Relaxed structures: WB2

In WB2, one W atom in 16 was replaced by Ag, Cd or Bi. All runs used one cell of 48 atoms, in which the atoms and the lattice relaxed.

WB2 (P63/mmc), relaxed in HSE12s:
{"group": "P6_3/mmc", "cell": {"a": 3.003, "c": 13.855}, "sites": [["B", "2b", 0, 0, 0.25], ["B", "2d", "1/3", "2/3", 0.75], ["B", "4f", "1/3", "2/3", 0.5237], ["W", "4f", "1/3", "2/3", 0.1359]]}

Ag substituting for W in WB2 (P63/mmc), 1 in 16, relaxed in r2SCAN:
{"group": "P3m1", "cell": {"a": 6.034, "c": 14.028}, "sites": [["Ag", "1a", 0, 0, 0.6126], ["B", "1a", 0, 0, 0.0234], ["B", "1a", 0, 0, 0.2472], ["B", "1a", 0, 0, 0.4632], ["B", "1b", "1/3", "2/3", 0.2484], ["B", "1b", "1/3", "2/3", 0.7512], ["B", "1c", "2/3", "1/3", 0.5261], ["B", "1c", "2/3", "1/3", 0.7532], ["B", "1c", "2/3", "1/3", 0.9786], ["B", "3d", 0.1666, 0.3331, 0.7527], ["B", "3d", 0.1673, 0.3345, 0.9778], ["B", "3d", 0.1747, 0.3494, 0.5183], ["B", "3d", 0.3289, 0.1644, 0.7505], ["B", "3d", 0.3332, 0.1666, 0.2494], ["B", "3d", 0.5001, 0.0001, 0.2507], ["B", "3d", 0.5002, 0.0005, 0.0245], ["B", "3d", 0.5011, 0.0022, 0.4784], ["W", "1a", 0, 0, 0.8642], ["W", "1c", "2/3", "1/3", 0.1373], ["W", "1c", "2/3", "1/3", 0.3659], ["W", "3d", 0.0056, 0.5028, 0.8677], ["W", "3d", 0.1651, 0.3303, 0.3632], ["W", "3d", 0.1669, 0.3338, 0.1364], ["W", "3d", 0.5008, 0.0016, 0.64]]}

Ag substituting for W in WB2 (P63/mmc), 1 in 16, relaxed in PBEsol:
{"group": "P3m1", "cell": {"a": 6.013, "c": 13.997}, "sites": [["Ag", "1a", 0, 0, 0.6137], ["B", "1a", 0, 0, 0.0236], ["B", "1a", 0, 0, 0.2476], ["B", "1a", 0, 0, 0.4638], ["B", "1b", "1/3", "2/3", 0.2484], ["B", "1b", "1/3", "2/3", 0.7512], ["B", "1c", "2/3", "1/3", 0.526], ["B", "1c", "2/3", "1/3", 0.7528], ["B", "1c", "2/3", "1/3", 0.9783], ["B", "3d", 0.1666, 0.3332, 0.7526], ["B", "3d", 0.1671, 0.3343, 0.9777], ["B", "3d", 0.1742, 0.3483, 0.5188], ["B", "3d", 0.329, 0.1645, 0.7505], ["B", "3d", 0.3332, 0.1666, 0.2495], ["B", "3d", 0.5001, 0.0001, 0.2506], ["B", "3d", 0.5002, 0.0005, 0.0245], ["B", "3d", 0.5011, 0.0022, 0.4782], ["W", "1a", 0, 0, 0.8642], ["W", "1c", "2/3", "1/3", 0.1371], ["W", "1c", "2/3", "1/3", 0.3657], ["W", "3d", 0.005, 0.5025, 0.8674], ["W", "3d", 0.1654, 0.3308, 0.3634], ["W", "3d", 0.1668, 0.3336, 0.1364], ["W", "3d", 0.5006, 0.0012, 0.6396]]}

Ag substituting for W in WB2 (P63/mmc), 1 in 16, relaxed in HSE06:
{"group": "P3m1", "cell": {"a": 6.023, "c": 13.965}, "sites": [["Ag", "1a", 0, 0, 0.6136], ["B", "1a", 0, 0, 0.0237], ["B", "1a", 0, 0, 0.2469], ["B", "1a", 0, 0, 0.4634], ["B", "1b", "1/3", "2/3", 0.2485], ["B", "1b", "1/3", "2/3", 0.7506], ["B", "1c", "2/3", "1/3", 0.5266], ["B", "1c", "2/3", "1/3", 0.7532], ["B", "1c", "2/3", "1/3", 0.9783], ["B", "3d", 0.1666, 0.3332, 0.7526], ["B", "3d", 0.1674, 0.3348, 0.9773], ["B", "3d", 0.1747, 0.3493, 0.5184], ["B", "3d", 0.3284, 0.1642, 0.7501], ["B", "3d", 0.3332, 0.1666, 0.2492], ["B", "3d", 0.5, 0.0001, 0.2509], ["B", "3d", 0.5002, 0.0005, 0.0248], ["B", "3d", 0.5012, 0.0024, 0.4781], ["W", "1a", 0, 0, 0.8636], ["W", "1c", "2/3", "1/3", 0.1378], ["W", "1c", "2/3", "1/3", 0.366], ["W", "3d", 0.0066, 0.5033, 0.8676], ["W", "3d", 0.1647, 0.3294, 0.3632], ["W", "3d", 0.167, 0.334, 0.1365], ["W", "3d", 0.501, 0.0019, 0.6405]]}

Cd substituting for W in WB2 (P63/mmc), 1 in 16, relaxed in r2SCAN:
{"group": "P3m1", "cell": {"a": 6.03, "c": 14.089}, "sites": [["B", "1a", 0, 0, 0.0236], ["B", "1a", 0, 0, 0.2476], ["B", "1a", 0, 0, 0.4634], ["B", "1b", "1/3", "2/3", 0.247], ["B", "1b", "1/3", "2/3", 0.7511], ["B", "1c", "2/3", "1/3", 0.5252], ["B", "1c", "2/3", "1/3", 0.7525], ["B", "1c", "2/3", "1/3", 0.9784], ["B", "3d", 0.1671, 0.3342, 0.9784], ["B", "3d", 0.1671, 0.3342, 0.7541], ["B", "3d", 0.1759, 0.3519, 0.5164], ["B", "3d", 0.3306, 0.1653, 0.7523], ["B", "3d", 0.3334, 0.1667, 0.2491], ["B", "3d", 0.5001, 0.0002, 0.2503], ["B", "3d", 0.5003, 0.0006, 0.0246], ["B", "3d", 0.5012, 0.0024, 0.4778], ["Cd", "1a", 0, 0, 0.6175], ["W", "1a", 0, 0, 0.8659], ["W", "1c", "2/3", "1/3", 0.1366], ["W", "1c", "2/3", "1/3", 0.3652], ["W", "3d", 0.0047, 0.5023, 0.8685], ["W", "3d", 0.1668, 0.3336, 0.3626], ["W", "3d", 0.167, 0.3341, 0.1361], ["W", "3d", 0.5007, 0.0015, 0.6384]]}

Cd substituting for W in WB2 (P63/mmc), 1 in 16, relaxed in PBEsol:
{"group": "P3m1", "cell": {"a": 6.009, "c": 14.054}, "sites": [["B", "1a", 0, 0, 0.0237], ["B", "1a", 0, 0, 0.2479], ["B", "1a", 0, 0, 0.4638], ["B", "1b", "1/3", "2/3", 0.2471], ["B", "1b", "1/3", "2/3", 0.7512], ["B", "1c", "2/3", "1/3", 0.5252], ["B", "1c", "2/3", "1/3", 0.7522], ["B", "1c", "2/3", "1/3", 0.9781], ["B", "3d", 0.167, 0.334, 0.9782], ["B", "3d", 0.1671, 0.3342, 0.754], ["B", "3d", 0.1756, 0.3513, 0.5169], ["B", "3d", 0.3307, 0.1653, 0.7522], ["B", "3d", 0.3334, 0.1667, 0.2493], ["B", "3d", 0.5001, 0.0002, 0.2502], ["B", "3d", 0.5003, 0.0006, 0.0246], ["B", "3d", 0.5013, 0.0026, 0.4776], ["Cd", "1a", 0, 0, 0.6179], ["W", "1a", 0, 0, 0.8658], ["W", "1c", "2/3", "1/3", 0.1365], ["W", "1c", "2/3", "1/3", 0.3651], ["W", "3d", 0.004, 0.502, 0.8682], ["W", "3d", 0.1669, 0.3338, 0.1362], ["W", "3d", 0.167, 0.334, 0.3627], ["W", "3d", 0.5005, 0.0011, 0.6383]]}

Cd substituting for W in WB2 (P63/mmc), 1 in 16, relaxed in HSE06:
{"group": "P3m1", "cell": {"a": 6.018, "c": 14.03}, "sites": [["B", "1a", 0, 0, 0.0238], ["B", "1a", 0, 0, 0.2474], ["B", "1a", 0, 0, 0.4636], ["B", "1b", "1/3", "2/3", 0.2471], ["B", "1b", "1/3", "2/3", 0.7505], ["B", "1c", "2/3", "1/3", 0.5256], ["B", "1c", "2/3", "1/3", 0.7523], ["B", "1c", "2/3", "1/3", 0.978], ["B", "3d", 0.1672, 0.3344, 0.7541], ["B", "3d", 0.1672, 0.3344, 0.9779], ["B", "3d", 0.1759, 0.3519, 0.5165], ["B", "3d", 0.3304, 0.1652, 0.7521], ["B", "3d", 0.3335, 0.1667, 0.249], ["B", "3d", 0.5001, 0.0002, 0.2505], ["B", "3d", 0.5003, 0.0006, 0.0249], ["B", "3d", 0.5013, 0.0026, 0.4775], ["Cd", "1a", 0, 0, 0.6182], ["W", "1a", 0, 0, 0.8655], ["W", "1c", "2/3", "1/3", 0.137], ["W", "1c", "2/3", "1/3", 0.3654], ["W", "3d", 0.0056, 0.5028, 0.8684], ["W", "3d", 0.1665, 0.3329, 0.3625], ["W", "3d", 0.1672, 0.3344, 0.1362], ["W", "3d", 0.5009, 0.0018, 0.6388]]}

Bi substituting for W in WB2 (P63/mmc), 1 in 16, relaxed in r2SCAN:
{"group": "P3m1", "cell": {"a": 6.055, "c": 14.194}, "sites": [["B", "1a", 0, 0, 0.0243], ["B", "1a", 0, 0, 0.2466], ["B", "1a", 0, 0, 0.4562], ["B", "1b", "1/3", "2/3", 0.2446], ["B", "1b", "1/3", "2/3", 0.7538], ["B", "1c", "2/3", "1/3", 0.5248], ["B", "1c", "2/3", "1/3", 0.754], ["B", "1c", "2/3", "1/3", 0.9793], ["B", "3d", 0.1669, 0.3339, 0.9796], ["B", "3d", 0.1683, 0.3365, 0.7576], ["B", "3d", 0.1831, 0.3662, 0.5127], ["B", "3d", 0.3334, 0.1667, 0.2484], ["B", "3d", 0.3339, 0.1669, 0.7568], ["B", "3d", 0.5003, 0.0007, 0.0256], ["B", "3d", 0.5004, 0.0009, 0.2488], ["B", "3d", 0.5025, 0.005, 0.4768], ["Bi", "1a", 0, 0, 0.6142], ["W", "1a", 0, 0, 0.8677], ["W", "1c", "2/3", "1/3", 0.1369], ["W", "1c", "2/3", "1/3", 0.3642], ["W", "3d", 0.0038, 0.5019, 0.8708], ["W", "3d", 0.167, 0.3341, 0.136], ["W", "3d", 0.1692, 0.3384, 0.3593], ["W", "3d", 0.5002, 0.0004, 0.6387]]}

Bi substituting for W in WB2 (P63/mmc), 1 in 16, relaxed in PBEsol:
{"group": "P3m1", "cell": {"a": 6.036, "c": 14.151}, "sites": [["B", "1a", 0, 0, 0.0245], ["B", "1a", 0, 0, 0.2469], ["B", "1a", 0, 0, 0.4567], ["B", "1b", "1/3", "2/3", 0.2448], ["B", "1b", "1/3", "2/3", 0.7538], ["B", "1c", "2/3", "1/3", 0.525], ["B", "1c", "2/3", "1/3", 0.7536], ["B", "1c", "2/3", "1/3", 0.979], ["B", "3d", 0.1669, 0.3338, 0.9793], ["B", "3d", 0.1682, 0.3364, 0.7574], ["B", "3d", 0.1832, 0.3663, 0.5133], ["B", "3d", 0.3334, 0.1667, 0.2486], ["B", "3d", 0.3339, 0.1669, 0.7566], ["B", "3d", 0.5003, 0.0006, 0.0256], ["B", "3d", 0.5004, 0.0008, 0.2488], ["B", "3d", 0.5027, 0.0055, 0.4765], ["Bi", "1a", 0, 0, 0.6153], ["W", "1a", 0, 0, 0.8675], ["W", "1c", "2/3", "1/3", 0.1368], ["W", "1c", "2/3", "1/3", 0.3641], ["W", "3d", 0.0032, 0.5016, 0.8703], ["W", "3d", 0.1669, 0.3338, 0.1361], ["W", "3d", 0.1692, 0.3384, 0.3596], ["W", "3d", 0.5, 0, 0.6386]]}

Bi substituting for W in WB2 (P63/mmc), 1 in 16, relaxed in HSE06:
{"group": "P3m1", "cell": {"a": 6.043, "c": 14.127}, "sites": [["B", "1a", 0, 0, 0.0244], ["B", "1a", 0, 0, 0.2466], ["B", "1a", 0, 0, 0.4567], ["B", "1b", "1/3", "2/3", 0.2447], ["B", "1b", "1/3", "2/3", 0.7533], ["B", "1c", "2/3", "1/3", 0.5255], ["B", "1c", "2/3", "1/3", 0.7537], ["B", "1c", "2/3", "1/3", 0.9788], ["B", "3d", 0.167, 0.3341, 0.9791], ["B", "3d", 0.1682, 0.3365, 0.7573], ["B", "3d", 0.1831, 0.3663, 0.5132], ["B", "3d", 0.3335, 0.1667, 0.2484], ["B", "3d", 0.3335, 0.1668, 0.7564], ["B", "3d", 0.5003, 0.0007, 0.0258], ["B", "3d", 0.5004, 0.0008, 0.2491], ["B", "3d", 0.5026, 0.0052, 0.4766], ["Bi", "1a", 0, 0, 0.6146], ["W", "1a", 0, 0, 0.8673], ["W", "1c", "2/3", "1/3", 0.1372], ["W", "1c", "2/3", "1/3", 0.3645], ["W", "3d", 0.0045, 0.5022, 0.8705], ["W", "3d", 0.1672, 0.3345, 0.1361], ["W", "3d", 0.169, 0.3381, 0.3594], ["W", "3d", 0.5002, 0.0004, 0.6392]]}

Bi substituting for W in WB2 (P63/mmc), 1 in 16, relaxed in HSE12s:
{"group": "P3m1", "cell": {"a": 6.033, "c": 14.099}, "sites": [["B", "1a", 0, 0, 0.0244], ["B", "1a", 0, 0, 0.2466], ["B", "1a", 0, 0, 0.4567], ["B", "1b", "1/3", "2/3", 0.2448], ["B", "1b", "1/3", "2/3", 0.7535], ["B", "1c", "2/3", "1/3", 0.5254], ["B", "1c", "2/3", "1/3", 0.7537], ["B", "1c", "2/3", "1/3", 0.9789], ["B", "3d", 0.1671, 0.3341, 0.9791], ["B", "3d", 0.1682, 0.3365, 0.7572], ["B", "3d", 0.1832, 0.3664, 0.5132], ["B", "3d", 0.3334, 0.1667, 0.7563], ["B", "3d", 0.3334, 0.1667, 0.2484], ["B", "3d", 0.5003, 0.0006, 0.0258], ["B", "3d", 0.5004, 0.0008, 0.2491], ["B", "3d", 0.5026, 0.0052, 0.4766], ["Bi", "1a", 0, 0, 0.6144], ["W", "1a", 0, 0, 0.8673], ["W", "1c", "2/3", "1/3", 0.1374], ["W", "1c", "2/3", "1/3", 0.3643], ["W", "3d", 0.0043, 0.5022, 0.8704], ["W", "3d", 0.1673, 0.3345, 0.1362], ["W", "3d", 0.1689, 0.3379, 0.3593], ["W", "3d", 0.5001, 0.0002, 0.6393]]}
